Relaxed structures: In3Ga3STe5

One point defect at a time was put into a sheet of In3Ga3STe5: Te-on-S antisite; Ga vacancy (next to 1 In and 3 Te). The perfect cell has 60 atoms. Its lattice was held, and the atoms relaxed.

A sheet of In3Ga3STe5, relaxed in HSE06:
60
Lattice="10.1705 12.2245 0 -13.6657 8.1317 0 0 0 18.518" pbc="T T F"
S -7.85 7.035 6.537
S 4.418 7.045 6.537
S -8.549 11.106 6.537
S 3.719 11.117 6.537
S 3.02 15.188 6.537
Te 1.375 4.427 6.725
Te -11.592 8.488 6.725
Te 0.676 8.499 6.725
Te -0.023 12.57 6.725
Te -0.722 16.641 6.725
Te -4.163 5.572 6.856
Te -4.862 9.643 6.856
Te 7.406 9.654 6.856
Te -5.561 13.715 6.856
Te 6.707 13.725 6.856
Ga 3.878 4.857 7.499
Ga -9.089 8.918 7.499
Ga 3.179 8.928 7.499
Ga 2.48 13 7.499
Ga 1.781 17.071 7.499
Ga -5.232 3.293 7.795
Ga -5.931 7.364 7.795
Ga -6.63 11.435 7.795
Ga 5.638 11.446 7.795
Ga -7.329 15.507 7.795
Ga 0.984 2.265 8.279
Ga 0.285 6.336 8.279
Ga -0.415 10.407 8.279
Ga -1.114 14.478 8.279
Ga -1.813 18.549 8.279
In -1.526 1.834 8.941
In -2.225 5.905 8.941
In -2.924 9.976 8.941
In -3.623 14.047 8.941
In -4.322 18.119 8.941
In 3.662 4.82 10.105
In -9.304 8.881 10.105
In 2.963 8.891 10.105
In 2.264 12.963 10.105
In 1.565 17.034 10.105
In -5.099 3.316 10.412
In -5.798 7.387 10.412
In -6.497 11.458 10.412
In 5.771 11.469 10.412
In -7.196 15.53 10.412
Te -10.762 6.535 10.686
Te 1.506 6.545 10.686
Te -11.461 10.606 10.686
Te 0.807 10.617 10.686
Te 0.108 14.688 10.686
Te -2.34 3.79 10.831
Te -3.039 7.861 10.831
Te -3.738 11.932 10.831
Te 8.53 11.943 10.831
Te -4.437 16.003 10.831
Te -6.552 5.162 11.997
Te -7.251 9.233 11.997
Te 5.017 9.244 11.997
Te -7.95 13.304 11.997
Te 4.318 13.315 11.997

A sheet of In3Ga3STe5, relaxed in PBEsol:
60
Lattice="10.032 12.116 0 -13.499 8.0756 0 0 0 18.518" pbc="T T F"
S -7.761 6.982 6.514
S 4.351 6.983 6.514
S -8.454 11.021 6.514
S 3.658 11.022 6.514
S 2.964 15.06 6.514
Te 1.344 4.388 6.716
Te -11.462 8.425 6.716
Te 0.65 8.426 6.716
Te -0.043 12.465 6.716
Te -0.737 16.503 6.716
Te -4.125 5.528 6.86
Te -4.818 9.566 6.86
Te 7.294 9.567 6.86
Te -5.512 13.604 6.86
Te 6.6 13.605 6.86
Ga 3.832 4.815 7.494
Ga -8.974 8.853 7.494
Ga 3.139 8.854 7.494
Ga 2.445 12.892 7.494
Ga 1.752 16.93 7.494
Ga -5.185 3.267 7.816
Ga -5.879 7.305 7.816
Ga -6.572 11.344 7.816
Ga 5.54 11.345 7.816
Ga -7.266 15.382 7.816
Ga 0.973 2.246 8.277
Ga 0.279 6.284 8.277
Ga -0.414 10.322 8.277
Ga -1.107 14.361 8.277
Ga -1.801 18.399 8.277
In -1.51 1.819 8.939
In -2.204 5.858 8.939
In -2.897 9.896 8.939
In -3.59 13.934 8.939
In -4.284 17.973 8.939
In 3.637 4.782 10.087
In -9.169 8.819 10.087
In 2.944 8.82 10.087
In 2.25 12.859 10.087
In 1.557 16.897 10.087
In -5.043 3.291 10.415
In -5.736 7.33 10.415
In -6.43 11.368 10.415
In 5.682 11.369 10.415
In -7.123 15.406 10.415
Te -10.64 6.488 10.678
Te 1.472 6.489 10.678
Te -11.334 10.526 10.678
Te 0.779 10.527 10.678
Te 0.085 14.566 10.678
Te -2.289 3.764 10.841
Te -2.983 7.803 10.841
Te -3.676 11.841 10.841
Te 8.436 11.842 10.841
Te -4.369 15.879 10.841
Te -6.471 5.125 12.023
Te -7.164 9.163 12.023
Te 4.948 9.164 12.023
Te -7.857 13.202 12.023
Te 4.255 13.203 12.023

A sheet of In3Ga3STe5, relaxed in r2SCAN:
60
Lattice="10.1397 12.2294 0 -13.6384 8.1465 0 0 0 18.518" pbc="T T F"
S -7.84 7.045 6.541
S 4.399 7.048 6.541
S -8.539 11.12 6.541
S 3.7 11.124 6.541
S 3 15.199 6.541
Te 1.363 4.429 6.718
Te -11.575 8.501 6.718
Te 0.664 8.505 6.718
Te -0.036 12.58 6.718
Te -0.736 16.655 6.718
Te -4.159 5.579 6.848
Te -4.859 9.654 6.848
Te 7.38 9.658 6.848
Te -5.559 13.729 6.848
Te 6.68 13.733 6.848
Ga 3.862 4.859 7.502
Ga -9.076 8.93 7.502
Ga 3.163 8.934 7.502
Ga 2.463 13.009 7.502
Ga 1.763 17.084 7.502
Ga -5.22 3.299 7.795
Ga -5.92 7.374 7.795
Ga -6.62 11.449 7.795
Ga 5.619 11.453 7.795
Ga -7.32 15.525 7.795
Ga 0.979 2.266 8.274
Ga 0.279 6.341 8.274
Ga -0.421 10.416 8.274
Ga -1.12 14.491 8.274
Ga -1.82 18.567 8.274
In -1.516 1.837 8.94
In -2.216 5.912 8.94
In -2.916 9.988 8.94
In -3.616 14.063 8.94
In -4.315 18.138 8.94
In 3.65 4.822 10.103
In -9.288 8.893 10.103
In 2.951 8.897 10.103
In 2.251 12.973 10.103
In 1.551 17.048 10.103
In -5.087 3.322 10.406
In -5.786 7.397 10.406
In -6.486 11.472 10.406
In 5.753 11.476 10.406
In -7.186 15.547 10.406
Te -10.753 6.544 10.689
Te 1.486 6.548 10.689
Te -11.452 10.62 10.689
Te 0.787 10.623 10.689
Te 0.087 14.699 10.689
Te -2.321 3.797 10.84
Te -3.02 7.872 10.84
Te -3.72 11.947 10.84
Te 8.519 11.951 10.84
Te -4.42 16.022 10.84
Te -6.534 5.171 12.005
Te -7.234 9.246 12.005
Te 5.005 9.25 12.005
Te -7.934 13.321 12.005
Te 4.305 13.325 12.005

A neutral Te-on-S antisite in a sheet of In3Ga3STe5, 60-atom cell, relaxed in HSE06:
60
Lattice="10.1705 12.2245 0 -13.6657 8.1317 0 0 0 18.518" pbc="T T F"
Te -8.539 11.108 6.098
S -7.824 6.945 6.507
S 4.412 7.139 6.507
S 3.713 11.138 6.56
S 3.021 15.166 6.56
Te 1.292 4.477 6.711
Te -11.653 8.414 6.711
Te 0.667 8.526 6.758
Te -0.027 12.569 6.784
Te -0.721 16.613 6.758
Te -4.15 5.553 6.874
Te -4.763 9.606 6.867
Te 7.412 9.676 6.874
Te 6.701 13.724 6.864
Te -5.48 13.783 6.867
Ga 3.804 4.987 7.411
Ga -9.115 8.77 7.411
Ga 3.171 8.971 7.523
Ga 2.479 12.999 7.544
Ga 1.787 17.028 7.523
Ga -6.504 11.457 7.726
Ga -5.228 3.283 7.819
Ga -5.919 7.349 7.788
Ga 5.638 11.457 7.819
Ga -7.323 15.525 7.788
Ga 0.98 2.264 8.23
Ga 0.25 6.369 8.308
Ga -0.399 10.414 8.345
Ga -1.096 14.477 8.345
Ga -1.834 18.507 8.308
In -1.517 1.835 8.934
In -2.241 5.922 8.981
In -2.893 9.963 9.005
In -3.598 14.07 9.005
In -4.331 18.097 8.981
In 3.642 4.834 10.017
In -9.319 8.861 10.017
In 2.958 8.891 10.127
In 1.56 17.033 10.127
In 2.277 12.965 10.151
In -5.088 3.315 10.436
In -5.81 7.384 10.407
In -6.511 11.456 10.35
In 5.78 11.474 10.436
In -7.208 15.528 10.407
Te -11.451 10.608 10.615
Te -10.773 6.532 10.699
Te 1.495 6.544 10.699
Te 0.82 10.623 10.748
Te 0.122 14.687 10.748
Te -2.323 3.782 10.839
Te 8.543 11.955 10.839
Te -3.063 7.854 10.89
Te -3.762 11.928 10.857
Te -4.462 16.002 10.89
Te -7.292 9.244 11.936
Te -7.985 13.281 11.936
Te -6.547 5.168 12.009
Te 5.023 9.24 12.009
Te 4.34 13.319 12.033

A neutral Te-on-S antisite in a sheet of In3Ga3STe5, 60-atom cell, relaxed in PBEsol:
60
Lattice="10.032 12.116 0 -13.499 8.0756 0 0 0 18.518" pbc="T T F"
Te -8.441 11.023 6.085
S -7.728 6.892 6.482
S 4.352 7.079 6.482
S 3.658 11.044 6.535
S 2.972 15.039 6.535
Te 1.261 4.442 6.705
Te -11.522 8.347 6.705
Te 0.645 8.453 6.747
Te -0.733 16.476 6.747
Te -0.047 12.464 6.773
Te -4.107 5.512 6.873
Te -4.715 9.53 6.865
Te 7.306 9.588 6.873
Te 6.601 13.606 6.86
Te -5.427 13.673 6.865
Ga 3.758 4.946 7.409
Ga -9 8.704 7.409
Ga 3.131 8.897 7.52
Ga 2.444 12.892 7.54
Ga 1.759 16.887 7.52
Ga -6.448 11.365 7.749
Ga -5.176 3.259 7.838
Ga -5.864 7.293 7.809
Ga 5.546 11.356 7.838
Ga -7.255 15.399 7.809
Ga 0.972 2.246 8.226
Ga 0.242 6.32 8.308
Ga -0.396 10.329 8.342
Ga -1.088 14.36 8.342
Ga -1.824 18.353 8.308
In -1.501 1.821 8.93
In -2.224 5.877 8.982
In -2.868 9.88 9.002
In -3.568 13.96 9.002
In -4.297 17.947 8.982
In 3.615 4.795 10.002
In -9.185 8.799 10.002
In 2.936 8.819 10.111
In 2.261 12.86 10.134
In 1.549 16.895 10.111
In -5.033 3.289 10.439
In -5.752 7.326 10.411
In -6.447 11.365 10.356
In 5.691 11.375 10.439
In -7.139 15.405 10.411
Te -11.321 10.528 10.606
Te -10.65 6.486 10.689
Te 1.463 6.488 10.689
Te 0.793 10.535 10.738
Te 0.102 14.563 10.738
Te -2.279 3.753 10.846
Te 8.442 11.856 10.846
Te -3.019 7.795 10.902
Te -3.71 11.835 10.86
Te -4.406 15.875 10.902
Te -6.467 5.129 12.037
Te -7.208 9.174 11.966
Te 4.953 9.162 12.037
Te -7.896 13.177 11.966
Te 4.276 13.206 12.062

A neutral Te-on-S antisite in a sheet of In3Ga3STe5, 60-atom cell, relaxed in r2SCAN:
60
Lattice="10.1397 12.2294 0 -13.6384 8.1465 0 0 0 18.518" pbc="T T F"
Te -8.523 11.123 6.098
S -7.808 6.956 6.506
S 4.4 7.142 6.506
S 3.698 11.145 6.561
S 3.006 15.178 6.561
Te 1.279 4.48 6.709
Te -11.638 8.425 6.709
Te 0.657 8.533 6.755
Te -0.039 12.579 6.781
Te -0.733 16.626 6.755
Te -4.143 5.561 6.862
Te -4.754 9.617 6.854
Te 7.389 9.68 6.862
Te 6.677 13.732 6.851
Te -5.472 13.799 6.854
Ga 3.792 4.99 7.411
Ga -9.099 8.783 7.411
Ga 3.159 8.977 7.526
Ga 2.465 13.009 7.547
Ga 1.774 17.042 7.526
Ga -6.489 11.472 7.724
Ga -5.213 3.29 7.819
Ga -5.903 7.36 7.787
Ga 5.623 11.464 7.819
Ga -7.308 15.543 7.787
Ga 0.969 2.264 8.225
Ga 0.238 6.375 8.303
Ga -0.41 10.423 8.341
Ga -1.108 14.489 8.341
Ga -1.847 18.521 8.303
In -1.517 1.837 8.933
In -2.242 5.93 8.981
In -2.894 9.972 9.006
In -3.6 14.085 9.006
In -4.334 18.113 8.981
In 3.635 4.836 10.014
In -9.298 8.875 10.014
In 2.951 8.897 10.127
In 1.551 17.048 10.127
In 2.269 12.976 10.151
In -6.504 11.469 10.344
In -5.08 3.32 10.431
In -5.802 7.394 10.402
In 5.759 11.48 10.431
In -7.202 15.545 10.402
Te -11.44 10.622 10.614
Te -10.761 6.542 10.697
Te 1.477 6.548 10.697
Te 0.802 10.63 10.748
Te 0.104 14.698 10.748
Te -2.311 3.789 10.849
Te 8.526 11.962 10.849
Te -3.053 7.863 10.903
Te -3.753 11.942 10.868
Te -4.454 16.02 10.903
Te -7.275 9.257 11.948
Te -7.968 13.298 11.948
Te -6.528 5.178 12.023
Te 5.013 9.245 12.023
Te 4.33 13.329 12.047

A neutral Ga vacancy (next to 1 In and 3 Te) in a sheet of In3Ga3STe5, 60-atom cell, spin-polarized, relaxed in HSE06:
59
Lattice="10.1705 12.2245 0 -13.6657 8.1317 0 0 0 18.518" pbc="T T F"
Te 6.641 13.714 6.332
S 3.635 11.072 6.488
S 2.926 15.203 6.488
S 4.277 6.906 6.651
S -8.029 7.119 6.651
S -8.675 11.084 6.676
Te -4.269 5.639 6.774
Te 0.624 8.508 6.752
Te 7.328 9.556 6.774
Te -0.095 12.558 6.763
Te -0.768 16.615 6.752
Te -4.927 9.664 6.922
Te -5.615 13.673 6.922
Te 1.143 4.309 7.003
Te -11.85 8.522 7.003
Ga -5.135 3.172 7.47
Ga 3.123 8.935 7.527
Ga 5.689 11.592 7.47
Ga 2.443 12.993 7.454
Ga 1.73 17.046 7.527
Ga 3.714 4.755 7.684
Ga -9.277 8.96 7.684
Ga -6.039 7.392 7.814
Ga -7.422 15.445 7.814
Ga -6.708 11.422 7.89
Ga -0.449 10.408 8.334
Ga -1.146 14.466 8.334
Ga 0.226 6.413 8.354
Ga -1.842 18.457 8.354
In -2.293 5.881 8.812
In -4.394 18.118 8.812
In 0.55 2.19 8.938
In -2.962 9.943 9.009
In -3.67 14.066 9.009
In -4.955 3.22 10.104
In 2.972 8.93 10.131
In 5.874 11.607 10.104
In 2.316 12.971 10.07
In 1.586 17 10.131
In 3.536 4.788 10.295
In -9.434 8.869 10.295
Te -1.997 3.478 10.388
In -5.843 7.377 10.419
Te 8.749 12.351 10.388
In -7.242 15.524 10.419
In -6.572 11.445 10.509
Te 0.82 10.657 10.713
Te 0.134 14.654 10.713
Te -10.797 6.44 10.77
Te 1.441 6.623 10.77
Te -3.074 7.74 10.842
Te -4.511 16.105 10.842
Te -3.798 11.922 10.893
Te -11.488 10.601 11.251
Te -6.379 5.022 11.865
Te 5.133 9.433 11.865
Te 4.469 13.341 11.868
Te -7.271 9.182 12.083
Te -7.986 13.346 12.083

A neutral Ga vacancy (next to 1 In and 3 Te) in a sheet of In3Ga3STe5, 60-atom cell, spin-polarized, relaxed in PBEsol:
59
Lattice="10.032 12.116 0 -13.499 8.0756 0 0 0 18.518" pbc="T T F"
Te 6.614 13.608 6.392
S 3.595 10.983 6.457
S 2.892 15.076 6.457
S 4.203 6.831 6.629
S -7.952 7.076 6.629
S -8.587 10.998 6.647
Te 0.604 8.442 6.737
Te -0.775 16.473 6.737
Te -4.232 5.611 6.79
Te 7.22 9.453 6.79
Te -0.1 12.455 6.753
Te -4.883 9.59 6.922
Te -5.564 13.56 6.922
Te 1.094 4.254 6.997
Te -11.742 8.468 6.997
Ga 2.427 12.889 7.442
Ga -5.066 3.15 7.494
Ga 3.093 8.859 7.517
Ga 5.613 11.495 7.494
Ga 1.71 16.91 7.517
Ga 3.646 4.701 7.679
Ga -9.187 8.898 7.679
Ga -5.997 7.341 7.837
Ga -7.365 15.309 7.837
Ga -6.658 11.329 7.904
Ga 0.223 6.362 8.343
Ga -0.439 10.327 8.331
Ga -1.129 14.348 8.331
Ga -1.828 18.307 8.343
In -2.279 5.861 8.832
In -4.354 17.944 8.832
In 0.442 2.155 8.955
In -2.933 9.872 8.998
In -3.632 13.945 8.998
In 2.328 12.872 10.046
In -4.867 3.203 10.102
In 2.96 8.855 10.108
In 5.819 11.511 10.102
In 1.583 16.869 10.108
In 3.487 4.727 10.275
In -9.328 8.82 10.275
Te -1.949 3.491 10.402
In -5.793 7.334 10.424
Te 8.666 12.213 10.402
In -7.175 15.383 10.424
In -6.52 11.353 10.505
Te 0.806 10.576 10.701
Te 0.127 14.529 10.701
Te 1.402 6.572 10.756
Te -0.646 18.502 10.756
Te -3.031 7.707 10.864
Te -3.751 11.828 10.901
Te -4.447 15.953 10.864
Te -11.384 10.517 11.25
Te -6.283 4.982 11.883
Te 5.077 9.362 11.883
Te 4.43 13.233 11.892
Te -7.205 9.114 12.109
Te -7.912 13.234 12.109

A neutral Ga vacancy (next to 1 In and 3 Te) in a sheet of In3Ga3STe5, 60-atom cell, spin-polarized, relaxed in r2SCAN:
59
Lattice="10.1397 12.2294 0 -13.6384 8.1465 0 0 0 18.518" pbc="T T F"
Te 6.644 13.727 6.368
S 3.628 11.083 6.494
S 2.919 15.213 6.494
S 4.258 6.905 6.651
S -8.021 7.132 6.651
Te 0.617 8.518 6.74
S -8.668 11.098 6.671
Te -0.775 16.627 6.74
Te -4.267 5.648 6.771
Te 7.301 9.557 6.771
Te -0.1 12.569 6.754
Te -4.926 9.677 6.908
Te -5.614 13.685 6.908
Te 1.125 4.31 6.995
Te -11.84 8.534 6.995
Ga -5.118 3.182 7.487
Ga 3.112 8.94 7.527
Ga 5.676 11.598 7.487
Ga 2.434 13.004 7.459
Ga 1.718 17.061 7.527
Ga 3.692 4.75 7.683
Ga -9.274 8.975 7.683
Ga -6.033 7.405 7.811
Ga -7.416 15.457 7.811
Ga -6.703 11.435 7.884
Ga 0.224 6.42 8.34
Ga -0.451 10.418 8.325
Ga -1.148 14.479 8.325
Ga -1.846 18.474 8.34
In -2.287 5.908 8.813
In -4.383 18.118 8.813
In 0.489 2.182 8.959
In -2.953 9.96 8.999
In -3.66 14.077 8.999
In -4.934 3.234 10.111
In 2.96 8.933 10.125
In 5.867 11.61 10.111
In 2.307 12.982 10.069
In 1.572 17.018 10.125
In 3.521 4.782 10.288
In -9.423 8.888 10.288
Te -1.987 3.524 10.406
In -5.834 7.395 10.41
Te 8.742 12.32 10.406
In -7.231 15.534 10.41
In -6.564 11.459 10.497
Te 0.802 10.663 10.714
Te 0.115 14.666 10.714
Te -10.789 6.452 10.767
Te 1.421 6.623 10.767
Te -3.06 7.765 10.853
Te -3.783 11.936 10.897
Te -4.493 16.11 10.853
Te -11.475 10.616 11.261
Te -6.365 5.041 11.874
Te 5.121 9.429 11.874
Te 4.46 13.352 11.88
Te -7.258 9.197 12.089
Te -7.973 13.36 12.089
